Tetragonal LuZrZnCd from first principles

This crystal was modelled from YZrZn2 (P4/mmm) by replacing 50% of the Zn by Cd in an ordered pattern, then replacing Y by Lu.

How was it computed?
Our DFT code relaxed the cell in r2SCAN, with our DFT code's soft PAW datasets, plane waves to 500 eV, Gaussian smearing of 0.1 eV. A copy was also relaxed with the hybrid HSE06 (our DFT code) and PBEsol (our DFT code).

Computing times, on virtual CPUs of a shared AMD EPYC server
Method | k-points | One run
r2SCAN (our DFT code) | 8×8×8 | 76 s on 1 CPU
PBEsol (our DFT code) | 8×8×8 | 52 s on 1 CPU
MS-PBEl (VASP) | 8×8×8 | not given
r2SCAN+SOC (our DFT code) | 8×8×8 | 82 s on 2 CPUs
HSE12s (our DFT code) | 7×7×7 | 42 s on 12 CPUs
HSE06 (our DFT code) | 7×7×7 | 33 s on 12 CPUs
One run is the wall time to compute the 8-atom cell from scratch, at fixed geometry with those k-points, plus any analysis of its bands, orbitals and charges, which differs between methods.

HSE06 tends to make a metal's bands too wide and its moments too large, so a GGA is often nearer to measurement. The density of states is a broadened average over interpolated bands, and can be 20% or more from the value at the Fermi level itself.

Where are the atoms?
{"space_group": "I4/mmm (No. 139)", "abc_angstrom": [4.849, 4.849, 14.423], "angles": [90, 90, 90], "sites": [["Cd", "4e", 0, 0, 0.1273], ["Zn", "4e", 0, 0, 0.3701], ["Lu", "4c", 0, 0.5, 0], ["Zr", "4d", 0, 0.5, 0.25]]}

What does the calculation predict?
Formation energy (eV/atom): r2SCAN gives −0.232, HSE06 gives −0.216, PBEsol gives −0.205
Volume per atom (Å³): r2SCAN gives 21.19, HSE06 gives 21.59, PBEsol gives 20.58
Bulk modulus (GPa): PBEsol gives 89
Density of states at E_F (states/eV per atom): r2SCAN gives 0.85, HSE06 gives 0.62, PBEsol gives 0.95
Shear modulus (GPa): PBEsol gives 27
Debye temperature from elasticity (K): PBEsol gives 211

It has no band gap in r2SCAN, and the states at the Fermi level are mainly Zr d and Lu d. It has none in HSE12s or HSE06 either.

What is known of its stability?
At 0 K, r2SCAN finds no imaginary vibration at the zone centre.